Relaxed structures: HfCuGa2

Hydrostatic pressure was applied to HfCuGa2. The atoms and the lattice relaxed at each pressure.

HfCuGa2 (Cmcm), relaxed in r2SCAN+D3(BJ):
{"group": "Cmcm", "cell": {"a": 3.96, "b": 9.824, "c": 6.324}, "sites": [["Cu", "4c", 0, 0.2116, 0.25], ["Ga", "8f", 0, 0.3753, 0.5519], ["Hf", "4c", 0, 0.0741, 0.75]]}

HfCuGa2 (Cmcm), at 2 GPa, relaxed in r2SCAN:
{"group": "Cmcm", "cell": {"a": 3.962, "b": 9.833, "c": 6.328}, "sites": [["Cu", "4c", 0, 0.2117, 0.25], ["Ga", "8f", 0, 0.3752, 0.5519], ["Hf", "4c", 0, 0.0741, 0.75]]}

HfCuGa2 (Cmcm), at 2 GPa, relaxed in PBEsol:
{"group": "Cmcm", "cell": {"a": 3.947, "b": 9.767, "c": 6.303}, "sites": [["Cu", "4c", 0, 0.2107, 0.25], ["Ga", "8f", 0, 0.3748, 0.5511], ["Hf", "4c", 0, 0.0745, 0.75]]}

HfCuGa2 (Cmcm), at 2 GPa, relaxed in r2SCAN+D3(BJ):
{"group": "Cmcm", "cell": {"a": 3.945, "b": 9.764, "c": 6.296}, "sites": [["Cu", "4c", 0, 0.2115, 0.25], ["Ga", "8f", 0, 0.3752, 0.552], ["Hf", "4c", 0, 0.0744, 0.75]]}

HfCuGa2 (Cmcm), at 4 GPa, relaxed in r2SCAN:
{"group": "Cmcm", "cell": {"a": 3.947, "b": 9.774, "c": 6.301}, "sites": [["Cu", "4c", 0, 0.2115, 0.25], ["Ga", "8f", 0, 0.3752, 0.552], ["Hf", "4c", 0, 0.0744, 0.75]]}

HfCuGa2 (Cmcm), at 4 GPa, relaxed in PBEsol:
{"group": "Cmcm", "cell": {"a": 3.933, "b": 9.71, "c": 6.275}, "sites": [["Cu", "4c", 0, 0.2106, 0.25], ["Ga", "8f", 0, 0.3747, 0.5512], ["Hf", "4c", 0, 0.0749, 0.75]]}

HfCuGa2 (Cmcm), at 4 GPa, relaxed in r2SCAN+D3(BJ):
{"group": "Cmcm", "cell": {"a": 3.931, "b": 9.708, "c": 6.269}, "sites": [["Cu", "4c", 0, 0.2113, 0.25], ["Ga", "8f", 0, 0.3751, 0.552], ["Hf", "4c", 0, 0.0748, 0.75]]}

HfCuGa2 (Cmcm), at 8 GPa, relaxed in r2SCAN:
{"group": "Cmcm", "cell": {"a": 3.921, "b": 9.668, "c": 6.249}, "sites": [["Cu", "4c", 0, 0.2112, 0.25], ["Ga", "8f", 0, 0.3751, 0.552], ["Hf", "4c", 0, 0.075, 0.75]]}

HfCuGa2 (Cmcm), at 8 GPa, relaxed in PBEsol:
{"group": "Cmcm", "cell": {"a": 3.907, "b": 9.608, "c": 6.223}, "sites": [["Cu", "4c", 0, 0.2104, 0.25], ["Ga", "8f", 0, 0.3747, 0.5513], ["Hf", "4c", 0, 0.0754, 0.75]]}

HfCuGa2 (Cmcm), at 8 GPa, relaxed in r2SCAN+D3(BJ):
{"group": "Cmcm", "cell": {"a": 3.906, "b": 9.608, "c": 6.219}, "sites": [["Cu", "4c", 0, 0.211, 0.25], ["Ga", "8f", 0, 0.375, 0.552], ["Hf", "4c", 0, 0.0754, 0.75]]}
